Relaxed structures: Ni3Sn

Biaxial strain was applied to Ni3Sn in the (110) plane. Positive strain is tensile. The atoms and the rest of the lattice relaxed, so that the only stress is the imposed one.

Ni3Sn (I4/mmm), relaxed in HISS (our DFT code):
{"group": "I4/mmm", "cell": {"a": 3.774, "c": 6.917}, "sites": [["Ni", "2a", 0, 0, 0], ["Ni", "4d", 0, 0.5, 0.25], ["Sn", "2b", 0, 0, 0.5]]}

Ni3Sn (I4/mmm), relaxed in WC (SIESTA):
{"group": "I4/mmm", "cell": {"a": 3.786, "c": 7.087}, "sites": [["Ni", "2a", 0, 0, 0], ["Ni", "4d", 0, 0.5, 0.25], ["Sn", "2b", 0, 0, 0.5]]}

Ni3Sn (I4/mmm), -1% biaxial strain in the (110) plane, relaxed in r2SCAN (our DFT code):
{"group": "Fmmm", "cell": {"a": 5.282, "b": 5.394, "c": 6.99}, "sites": [["Ni", "4a", 0, 0, 0], ["Ni", "8f", 0.25, 0.25, 0.25], ["Sn", "4b", 0, 0, 0.5]]}

Ni3Sn (I4/mmm), -1% biaxial strain in the (110) plane, relaxed in PBEsol (our DFT code):
{"group": "Fmmm", "cell": {"a": 5.255, "b": 5.365, "c": 6.996}, "sites": [["Ni", "4a", 0, 0, 0], ["Ni", "8f", 0.25, 0.25, 0.25], ["Sn", "4b", 0, 0, 0.5]]}

Ni3Sn (I4/mmm), -1% biaxial strain in the (110) plane, relaxed in r2SCAN+rVV10 (our DFT code):
{"group": "Fmmm", "cell": {"a": 5.266, "b": 5.376, "c": 6.955}, "sites": [["Ni", "4a", 0, 0, 0], ["Ni", "8f", 0.25, 0.25, 0.25], ["Sn", "4b", 0, 0, 0.5]]}

Ni3Sn (I4/mmm), -2% biaxial strain in the (110) plane, relaxed in r2SCAN (our DFT code):
{"group": "Fmmm", "cell": {"a": 5.228, "b": 5.462, "c": 6.919}, "sites": [["Ni", "4a", 0, 0, 0], ["Ni", "8f", 0.25, 0.25, 0.25], ["Sn", "4b", 0, 0, 0.5]]}

Ni3Sn (I4/mmm), -2% biaxial strain in the (110) plane, relaxed in PBEsol (our DFT code):
{"group": "Fmmm", "cell": {"a": 5.202, "b": 5.433, "c": 6.925}, "sites": [["Ni", "4a", 0, 0, 0], ["Ni", "8f", 0.25, 0.25, 0.25], ["Sn", "4b", 0, 0, 0.5]]}

Ni3Sn (I4/mmm), -2% biaxial strain in the (110) plane, relaxed in r2SCAN+rVV10 (our DFT code):
{"group": "Fmmm", "cell": {"a": 5.213, "b": 5.443, "c": 6.885}, "sites": [["Ni", "4a", 0, 0, 0], ["Ni", "8f", 0.25, 0.25, 0.25], ["Sn", "4b", 0, 0, 0.5]]}

Ni3Sn (I4/mmm), -3% biaxial strain in the (110) plane, relaxed in r2SCAN (our DFT code):
{"group": "Fmmm", "cell": {"a": 5.175, "b": 5.549, "c": 6.849}, "sites": [["Ni", "4a", 0, 0, 0], ["Ni", "8f", 0.25, 0.25, 0.25], ["Sn", "4b", 0, 0, 0.5]]}

Ni3Sn (I4/mmm), -3% biaxial strain in the (110) plane, relaxed in PBEsol (our DFT code):
{"group": "Fmmm", "cell": {"a": 5.149, "b": 5.517, "c": 6.854}, "sites": [["Ni", "4a", 0, 0, 0], ["Ni", "8f", 0.25, 0.25, 0.25], ["Sn", "4b", 0, 0, 0.5]]}

Ni3Sn (I4/mmm), -3% biaxial strain in the (110) plane, relaxed in SOGGA (VASP):
{"group": "Fmmm", "cell": {"a": 5.137, "b": 5.498, "c": 6.823}, "sites": [["Ni", "4a", 0, 0, 0], ["Ni", "8f", 0.25, 0.25, 0.25], ["Sn", "4b", 0, 0, 0.5]]}

Ni3Sn (I4/mmm), -3% biaxial strain in the (110) plane, relaxed in r2SCAN+rVV10 (our DFT code):
{"group": "Fmmm", "cell": {"a": 5.159, "b": 5.528, "c": 6.814}, "sites": [["Ni", "4a", 0, 0, 0], ["Ni", "8f", 0.25, 0.25, 0.25], ["Sn", "4b", 0, 0, 0.5]]}

Ni3Sn (I4/mmm), -3% biaxial strain in the (110) plane, relaxed in HSE06 (our DFT code):
{"group": "Fmmm", "cell": {"a": 5.2, "b": 5.602, "c": 6.764}, "sites": [["Ni", "4a", 0, 0, 0], ["Ni", "8f", 0.25, 0.25, 0.25], ["Sn", "4b", 0, 0, 0.5]]}

Ni3Sn (I4/mmm), -3% biaxial strain in the (110) plane, relaxed in HISS (our DFT code):
{"group": "Fmmm", "cell": {"a": 5.177, "b": 5.577, "c": 6.71}, "sites": [["Ni", "4a", 0, 0, 0], ["Ni", "8f", 0.25, 0.25, 0.25], ["Sn", "4b", 0, 0, 0.5]]}

Ni3Sn (I4/mmm), -3% biaxial strain in the (110) plane, relaxed in WC (SIESTA):
{"group": "Fmmm", "cell": {"a": 5.194, "b": 5.561, "c": 6.873}, "sites": [["Ni", "4a", 0, 0, 0], ["Ni", "8f", 0.25, 0.25, 0.25], ["Sn", "4b", 0, 0, 0.5]]}

Ni3Sn (I4/mmm), -3% biaxial strain in the (110) plane, other dimensions held, relaxed in r2SCAN (our DFT code):
{"group": "Fmmm", "cell": {"a": 5.175, "b": 5.335, "c": 6.849}, "sites": [["Ni", "4a", 0, 0, 0], ["Ni", "8f", 0.25, 0.25, 0.25], ["Sn", "4b", 0, 0, 0.5]]}

Ni3Sn (I4/mmm), -3% biaxial strain in the (110) plane, other dimensions held, relaxed in PBEsol (our DFT code):
{"group": "Fmmm", "cell": {"a": 5.149, "b": 5.308, "c": 6.854}, "sites": [["Ni", "4a", 0, 0, 0], ["Ni", "8f", 0.25, 0.25, 0.25], ["Sn", "4b", 0, 0, 0.5]]}

Ni3Sn (I4/mmm), -3% biaxial strain in the (110) plane, other dimensions held, relaxed in r2SCAN+rVV10 (our DFT code):
{"group": "Fmmm", "cell": {"a": 5.159, "b": 5.319, "c": 6.814}, "sites": [["Ni", "4a", 0, 0, 0], ["Ni", "8f", 0.25, 0.25, 0.25], ["Sn", "4b", 0, 0, 0.5]]}
